Relaxed structures: SnSi3

In SnSi3, one Sn atom in 9 was replaced by Al, Ga or Bi. All runs used one cell of 36 atoms, in which the atoms and the lattice relaxed.

Al substituting for Sn in SnSi3 (P3m1), 1 in 9, relaxed in r2SCAN (VASP):
{"group": "R3m", "cell": {"a": 11.993, "c": 20.089}, "sites": [["Al", "3a", 0, 0, 0.9126], ["Si", "3a", 0, 0, 0.0362], ["Si", "3a", 0, 0, 0.3741], ["Si", "3a", 0, 0, 0.7069], ["Si", "9b", 0.2103, 0.1052, 0.8614], ["Si", "9b", 0.2201, 0.11, 0.0765], ["Si", "9b", 0.2218, 0.4437, 0.1936], ["Si", "9b", 0.2219, 0.111, 0.7442], ["Si", "9b", 0.222, 0.4439, 0.0763], ["Si", "9b", 0.222, 0.444, 0.8606], ["Si", "18c", 0.0003, 0.3342, 0.374], ["Sn", "3a", 0, 0, 0.2448], ["Sn", "3a", 0, 0, 0.5776], ["Sn", "18c", 0.0035, 0.3351, 0.5776]]}

Al substituting for Sn in SnSi3 (P3m1), 1 in 9, relaxed in PBEsol (VASP):
{"group": "R3m", "cell": {"a": 11.967, "c": 20.031}, "sites": [["Al", "3a", 0, 0, 0.9134], ["Si", "3a", 0, 0, 0.0369], ["Si", "3a", 0, 0, 0.3743], ["Si", "3a", 0, 0, 0.7068], ["Si", "9b", 0.2096, 0.1048, 0.8613], ["Si", "9b", 0.2201, 0.1101, 0.0766], ["Si", "9b", 0.2217, 0.4435, 0.1935], ["Si", "9b", 0.2219, 0.4438, 0.8608], ["Si", "9b", 0.2219, 0.4438, 0.076], ["Si", "9b", 0.2219, 0.111, 0.7438], ["Si", "18c", 0.0002, 0.3343, 0.3741], ["Sn", "3a", 0, 0, 0.245], ["Sn", "3a", 0, 0, 0.5774], ["Sn", "18c", 0.004, 0.3352, 0.5777]]}

Ga substituting for Sn in SnSi3 (P3m1), 1 in 9, relaxed in r2SCAN (VASP):
{"group": "R3m", "cell": {"a": 11.984, "c": 20.049}, "sites": [["Ga", "3a", 0, 0, 0.9125], ["Si", "3a", 0, 0, 0.0342], ["Si", "3a", 0, 0, 0.3741], ["Si", "3a", 0, 0, 0.7072], ["Si", "9b", 0.2082, 0.1041, 0.8626], ["Si", "9b", 0.2197, 0.1098, 0.0758], ["Si", "9b", 0.2214, 0.1107, 0.7449], ["Si", "9b", 0.2219, 0.4438, 0.1936], ["Si", "9b", 0.222, 0.444, 0.0763], ["Si", "9b", 0.2222, 0.4443, 0.86], ["Si", "18c", 0.0003, 0.3327, 0.7074], ["Sn", "3a", 0, 0, 0.2447], ["Sn", "3a", 0, 0, 0.5778], ["Sn", "18c", 0.0034, 0.3353, 0.5775]]}

Ga substituting for Sn in SnSi3 (P3m1), 1 in 9, relaxed in PBEsol (VASP):
{"group": "R3m", "cell": {"a": 11.958, "c": 19.988}, "sites": [["Ga", "3a", 0, 0, 0.9129], ["Si", "3a", 0, 0, 0.0343], ["Si", "3a", 0, 0, 0.3743], ["Si", "3a", 0, 0, 0.7072], ["Si", "9b", 0.2075, 0.1038, 0.8626], ["Si", "9b", 0.2196, 0.1098, 0.0757], ["Si", "9b", 0.2215, 0.1107, 0.7447], ["Si", "9b", 0.2219, 0.4437, 0.1935], ["Si", "9b", 0.2219, 0.4439, 0.0759], ["Si", "9b", 0.2221, 0.4442, 0.8602], ["Si", "18c", 0.0003, 0.3327, 0.7075], ["Sn", "3a", 0, 0, 0.2449], ["Sn", "3a", 0, 0, 0.5777], ["Sn", "18c", 0.0037, 0.3353, 0.5776]]}

Bi substituting for Sn in SnSi3 (P3m1), 1 in 9, relaxed in r2SCAN (VASP):
{"group": "R3m", "cell": {"a": 12.117, "c": 20.031}, "sites": [["Bi", "3a", 0, 0, 0.9104], ["Si", "3a", 0, 0, 0.0469], ["Si", "3a", 0, 0, 0.3741], ["Si", "3a", 0, 0, 0.7079], ["Si", "9b", 0.2177, 0.4354, 0.5259], ["Si", "9b", 0.2213, 0.4427, 0.743], ["Si", "9b", 0.2214, 0.1107, 0.5277], ["Si", "9b", 0.2218, 0.4435, 0.4087], ["Si", "9b", 0.222, 0.111, 0.4098], ["Si", "9b", 0.2222, 0.1111, 0.1943], ["Si", "18c", 0, 0.3332, 0.3743], ["Sn", "3a", 0, 0, 0.2437], ["Sn", "3a", 0, 0, 0.5776], ["Sn", "18c", 0.0009, 0.3352, 0.9109]]}

Bi substituting for Sn in SnSi3 (P3m1), 1 in 9, relaxed in PBEsol (VASP):
{"group": "R3m", "cell": {"a": 12.091, "c": 19.923}, "sites": [["Bi", "3a", 0, 0, 0.9106], ["Si", "3a", 0, 0, 0.0472], ["Si", "3a", 0, 0, 0.3742], ["Si", "3a", 0, 0, 0.7087], ["Si", "9b", 0.2174, 0.4348, 0.526], ["Si", "9b", 0.2211, 0.1105, 0.5276], ["Si", "9b", 0.2213, 0.4427, 0.7422], ["Si", "9b", 0.2217, 0.4434, 0.4083], ["Si", "9b", 0.2218, 0.1109, 0.4094], ["Si", "9b", 0.2222, 0.1111, 0.1938], ["Si", "18c", 0.0001, 0.3329, 0.3747], ["Sn", "3a", 0, 0, 0.2436], ["Sn", "3a", 0, 0, 0.5784], ["Sn", "18c", 0.001, 0.3321, 0.2446]]}
